HfSi4C3Ge2 (Imm2)

HfSi4C3Ge2 was derived from SnSi4C3Ge2 (Imm2; itself made from SiC by substitution) by replacing Sn by Hf.

VASP relaxed the cell in r2SCAN+rVV10, with PBE PAW potentials (C, Si, Ge_d, Hf_pv), a 520 eV cutoff, Gaussian smearing of 0.1 eV.

Computing times, on virtual CPUs of a shared Intel Xeon server
Method | k-points | One run
r2SCAN+rVV10 (VASP) | 10×10×10 | 3.7 min on 8 CPUs
LAK (VASP) | 10×10×10 | 8.7 min on 2 CPUs
One run is the wall time to compute the 10-atom cell from scratch, at fixed geometry with those k-points, plus any analysis of its bands, orbitals and charges, which differs between methods.

A machine-learned potential finds that this structure, once disturbed, distorts and gains at least 37 meV per atom. The formation energy's elemental references include diamond-cubic C. The density of states is a broadened average over interpolated bands, and can be 20% or more from the value at the Fermi level itself.

data_HfSi4C3Ge2
_symmetry_space_group_name_H-M 'Imm2'
_symmetry_Int_Tables_number 44
_cell_length_a 3.141
_cell_length_b 3.308
_cell_length_c 28
_cell_angle_alpha 90
_cell_angle_beta 90
_cell_angle_gamma 90
loop_
_atom_site_label
_atom_site_fract_x
_atom_site_fract_y
_atom_site_fract_z
C1 0 0 0.982
C2 0 0 0.4073
C3 0 0 0.2152
Si1 0 0.5 0.3716
Si2 0.5 0 0.2477
Si3 0.5 0 0.0211
Si4 0.5 0 0.4459
Ge1 0 0 0.8087
Ge2 0 0 0.584
Hf1 0 0.5 0.1665

Method | Formation energy (eV/atom) | Volume per atom (Å³) | Density of states at E_F (states/eV per atom)
r2SCAN+rVV10 | 0.081 | 14.55 | 0.22

It has no band gap in r2SCAN+rVV10, and the states at the Fermi level are mainly Hf d, Ge p and Si p. The tight-binding model GFN1-xTB has no result, as it failed a test of convergence.

In r2SCAN+rVV10 it is unstable against its elements.